Relaxed structures: TiO2

In TiO2, every Ti atom was replaced by Ge or Sn. Each began in the structure of TiO2, and the atoms and the lattice relaxed within its symmetry.

SnO2 (P3221), held on the lattice of TiO2, relaxed in PBEsol (VASP):
{"group": "P3_221", "cell": {"a": 5.712, "c": 6.273}, "sites": [["O", "6c", 0.1029, 0.6994, 0.578], ["Sn", "3a", 0, 0.4535, "1/3"]]}
